Relaxed structures: Ag7Al

One point defect at a time was put into Ag7Al: Al vacancy; Ag vacancy (site 3 of 4). The perfect cell has 32 atoms. Its lattice was held, and the atoms relaxed.

Ag7Al (P4/mmm), relaxed in PBEsol:
{"group": "P4/mmm", "cell": {"a": 4.067, "c": 7.955}, "sites": [["Ag", "1a", 0, 0, 0], ["Ag", "1b", 0, 0, 0.5], ["Ag", "1c", 0.5, 0.5, 0], ["Ag", "4i", 0, 0.5, 0.2551], ["Al", "1d", 0.5, 0.5, 0.5]]}

A neutral Al vacancy in Ag7Al (P4/mmm), 32-atom cell, relaxed in r2SCAN:
{"group": "I4/mmm", "cell": {"a": 8.218, "c": 16.09}, "sites": [["Ag", "4d", 0, 0.5, 0.25], ["Ag", "4e", 0, 0, 0.2515], ["Ag", "8f", 0.25, 0.25, 0.25], ["Ag", "8h", 0.2479, 0.2479, 0.5], ["Ag", "16n", 0, 0.2492, 0.1217], ["Ag", "16n", 0, 0.2503, 0.3779], ["Al", "2a", 0, 0, 0], ["Al", "4c", 0, 0.5, 0]]}

A neutral Al vacancy in Ag7Al (P4/mmm), 32-atom cell, relaxed in PBEsol:
{"group": "I4/mmm", "cell": {"a": 8.133, "c": 15.911}, "sites": [["Ag", "4d", 0, 0.5, 0.25], ["Ag", "4e", 0, 0, 0.2511], ["Ag", "8f", 0.25, 0.25, 0.25], ["Ag", "8h", 0.2479, 0.2479, 0.5], ["Ag", "16n", 0, 0.2495, 0.122], ["Ag", "16n", 0, 0.2499, 0.3778], ["Al", "2a", 0, 0, 0], ["Al", "4c", 0, 0.5, 0]]}

A neutral Ag vacancy (site 3 of 4) in Ag7Al (P4/mmm), 32-atom cell, relaxed in r2SCAN:
{"group": "I4/mmm", "cell": {"a": 8.218, "c": 16.09}, "sites": [["Ag", "2a", 0, 0, 0], ["Ag", "4c", 0, 0.5, 0], ["Ag", "8f", 0.25, 0.25, 0.25], ["Ag", "8h", 0.2457, 0.2457, 0.5], ["Ag", "16n", 0, 0.247, 0.3732], ["Ag", "16n", 0, 0.2507, 0.1273], ["Al", "4d", 0, 0.5, 0.25], ["Al", "4e", 0, 0, 0.2501]]}

A neutral Ag vacancy (site 3 of 4) in Ag7Al (P4/mmm), 32-atom cell, relaxed in PBEsol:
{"group": "I4/mmm", "cell": {"a": 8.133, "c": 15.911}, "sites": [["Ag", "2a", 0, 0, 0], ["Ag", "4c", 0, 0.5, 0], ["Ag", "8f", 0.25, 0.25, 0.25], ["Ag", "8h", 0.2464, 0.2464, 0.5], ["Ag", "16n", 0, 0.2468, 0.3738], ["Ag", "16n", 0, 0.2507, 0.127], ["Al", "4d", 0, 0.5, 0.25], ["Al", "4e", 0, 0, 0.2499]]}
